Relaxed structures: Hf2S

Films of Hf2S with (11-20) faces were cut to different thicknesses. Each has the bulk's composition, and bare surfaces. The in-plane lattice was held at the bulk's, and all atoms relaxed.

The (11-20) surface of Hf2S (P-3m1), 5.1 Å film, relaxed in r2SCAN:
9
Lattice="5.6895 0 0 0 5.9378 0 0 0 16.4184" pbc="T T F"
S 0 2.969 6.223
Hf 3.988 1.113 6.764
Hf 1.701 4.825 6.764
S 0 0 8.209
Hf 1.522 2.072 8.209
Hf 4.168 3.866 8.209
Hf 3.988 1.113 9.654
Hf 1.701 4.825 9.654
S 0 2.969 10.195

The (11-20) surface of Hf2S (P-3m1), 5.1 Å film, relaxed in PBEsol:
9
Lattice="5.5694 0 0 0 5.9206 0 0 0 16.4184" pbc="T T F"
S 0 2.96 6.22
Hf 3.925 1.127 6.779
Hf 1.645 4.793 6.779
S 0 0 8.209
Hf 1.446 2.05 8.209
Hf 4.123 3.871 8.209
Hf 3.925 1.127 9.639
Hf 1.645 4.793 9.639
S 0 2.96 10.199

The (11-20) surface of Hf2S (P-3m1), 6.8 Å film, relaxed in r2SCAN:
12
Lattice="5.6895 0 0 0 5.9378 0 0 0 18.1276" pbc="T T F"
S 0 2.969 6.224
Hf 3.955 1.076 6.743
Hf 1.735 4.862 6.743
S 0 0 8.167
Hf 1.576 2.052 8.161
Hf 4.113 3.886 8.161
Hf 4.113 0.917 9.967
S 0 2.969 9.961
Hf 1.576 5.021 9.967
Hf 1.735 1.893 11.384
Hf 3.955 4.045 11.384
S 0 0 11.903

The (11-20) surface of Hf2S (P-3m1), 6.8 Å film, relaxed in PBEsol:
12
Lattice="5.5694 0 0 0 5.9206 0 0 0 18.1276" pbc="T T F"
S 0 2.96 6.215
Hf 3.902 1.091 6.759
Hf 1.668 4.83 6.759
S 0 0 8.186
Hf 1.505 2.041 8.163
Hf 4.064 3.88 8.163
S 0 2.96 9.942
Hf 4.064 0.919 9.964
Hf 1.505 5.001 9.964
Hf 1.668 1.869 11.369
Hf 3.902 4.051 11.369
S 0 0 11.913

The (11-20) surface of Hf2S (P-3m1), 8.5 Å film, relaxed in r2SCAN:
15
Lattice="5.6895 0 0 0 5.9378 0 0 0 19.8368" pbc="T T F"
S 0 2.969 6.245
Hf 3.952 1.078 6.748
Hf 1.738 4.86 6.748
S 0 0 8.167
Hf 1.597 2.04 8.157
Hf 4.093 3.898 8.157
Hf 4.042 0.971 9.918
S 0 2.969 9.918
Hf 1.647 4.967 9.918
S 0 0 11.669
Hf 1.597 2.04 11.68
Hf 4.093 3.898 11.68
Hf 3.952 1.078 13.089
Hf 1.738 4.86 13.089
S 0 2.969 13.591

The (11-20) surface of Hf2S (P-3m1), 8.5 Å film, relaxed in PBEsol:
15
Lattice="5.5694 0 0 0 5.9206 0 0 0 19.8368" pbc="T T F"
S 0 2.96 6.225
Hf 3.892 1.1 6.763
Hf 1.677 4.82 6.763
S 0 0 8.175
Hf 1.519 2.034 8.156
Hf 4.05 3.886 8.156
Hf 4.004 0.973 9.918
S 0 2.96 9.918
Hf 1.565 4.948 9.918
S 0 0 11.662
Hf 1.519 2.034 11.681
Hf 4.05 3.886 11.681
Hf 3.892 1.1 13.073
Hf 1.677 4.82 13.073
S 0 2.96 13.612

The (11-20) surface of Hf2S (P-3m1), 10.3 Å film, relaxed in r2SCAN:
18
Lattice="5.6895 0 0 0 5.9378 0 0 0 21.546" pbc="T T F"
S 0 2.969 6.241
Hf 3.95 1.072 6.721
Hf 1.739 4.866 6.721
Hf 1.607 2.038 8.147
Hf 4.082 3.9 8.147
S 0 0 8.174
Hf 4.026 0.976 9.919
S 0 2.969 9.921
Hf 1.664 4.962 9.919
S 0 0 11.625
Hf 1.664 1.993 11.627
Hf 4.026 3.945 11.627
Hf 4.082 0.931 13.399
S 0 2.969 13.372
Hf 1.607 5.007 13.399
Hf 1.739 1.897 14.825
Hf 3.95 4.041 14.825
S 0 0 15.305

The (11-20) surface of Hf2S (P-3m1), 10.3 Å film, relaxed in PBEsol:
18
Lattice="5.5694 0 0 0 5.9206 0 0 0 21.546" pbc="T T F"
S 0 2.96 6.231
Hf 3.908 1.079 6.737
Hf 1.662 4.841 6.737
Hf 1.54 2.026 8.147
Hf 4.03 3.895 8.147
S 0 0 8.199
Hf 3.99 0.97 9.914
S 0 2.96 9.91
Hf 1.579 4.951 9.914
S 0 0 11.636
Hf 1.579 1.99 11.632
Hf 3.99 3.93 11.632
S 0 2.96 13.347
Hf 4.03 0.934 13.399
Hf 1.54 4.986 13.399
Hf 1.662 1.881 14.809
Hf 3.908 4.04 14.809
S 0 0 15.315
